Relaxed structures: Sr2NF

In Sr2NF, every F atom was replaced by H or Cl. Each began in the structure of Sr2NF, and the atoms and the lattice relaxed within its symmetry.

Sr2NF (Fd-3m), relaxed in HSE06 (VASP):
{"group": "Fd-3m", "origin": 2, "cell": {"a": 10.676}, "sites": [["F", "16d", 0, 0, 0.5], ["N", "16c", 0, 0, 0], ["Sr", "32e", 0.0096, 0.0096, 0.2404]]}

Sr2NF (Fd-3m), relaxed in PBEsol (VASP):
{"group": "Fd-3m", "origin": 2, "cell": {"a": 10.583}, "sites": [["F", "16d", 0, 0, 0.5], ["N", "16c", 0, 0, 0], ["Sr", "32e", 0.0088, 0.0088, 0.2412]]}

Sr2NF (Fd-3m), relaxed in r2SCAN (VASP):
{"group": "Fd-3m", "origin": 2, "cell": {"a": 10.656}, "sites": [["F", "16d", 0, 0, 0.5], ["N", "16c", 0, 0, 0], ["Sr", "32e", 0.0088, 0.0088, 0.2412]]}

Sr2NH (Fd-3m), relaxed in HSE06 (VASP):
{"group": "Fd-3m", "origin": 2, "cell": {"a": 10.804}, "sites": [["H", "16d", 0, 0, 0.5], ["N", "16c", 0, 0, 0], ["Sr", "32e", 0.0112, 0.0112, 0.2388]]}

Sr2NH (Fd-3m), relaxed in PBEsol (VASP):
{"group": "Fd-3m", "origin": 2, "cell": {"a": 10.704}, "sites": [["H", "16d", 0, 0, 0.5], ["N", "16c", 0, 0, 0], ["Sr", "32e", 0.0103, 0.0103, 0.2397]]}

Sr2NCl (Fd-3m), relaxed in HSE06 (VASP):
{"group": "Fd-3m", "origin": 2, "cell": {"a": 11.357}, "sites": [["Cl", "16d", 0, 0, 0.5], ["N", "16c", 0, 0, 0], ["Sr", "32e", 0.0179, 0.0179, 0.2321]]}

Sr2NCl (Fd-3m), relaxed in PBEsol (VASP):
{"group": "Fd-3m", "origin": 2, "cell": {"a": 11.251}, "sites": [["Cl", "16d", 0, 0, 0.5], ["N", "16c", 0, 0, 0], ["Sr", "32e", 0.0173, 0.0173, 0.2327]]}

Sr2NCl (Fd-3m), relaxed in r2SCAN (VASP):
{"group": "Fd-3m", "origin": 2, "cell": {"a": 11.358}, "sites": [["Cl", "16d", 0, 0, 0.5], ["N", "16c", 0, 0, 0], ["Sr", "32e", 0.0176, 0.0176, 0.2324]]}

Sr2NH (Fd-3m), held on the lattice of Sr2NF, relaxed in HSE06 (VASP):
{"group": "Fd-3m", "origin": 2, "cell": {"a": 10.676}, "sites": [["H", "16d", 0, 0, 0.5], ["N", "16c", 0, 0, 0], ["Sr", "32e", 0.0103, 0.0103, 0.2397]]}

Sr2NH (Fd-3m), held on the lattice of Sr2NF, relaxed in PBEsol (VASP):
{"group": "Fd-3m", "origin": 2, "cell": {"a": 10.583}, "sites": [["H", "16d", 0, 0, 0.5], ["N", "16c", 0, 0, 0], ["Sr", "32e", 0.0094, 0.0094, 0.2406]]}

Sr2NH (Fd-3m), held on the lattice of Sr2NF, relaxed in r2SCAN (VASP):
{"group": "Fd-3m", "origin": 2, "cell": {"a": 10.656}, "sites": [["H", "16d", 0, 0, 0.5], ["N", "16c", 0, 0, 0], ["Sr", "32e", 0.0097, 0.0097, 0.2403]]}
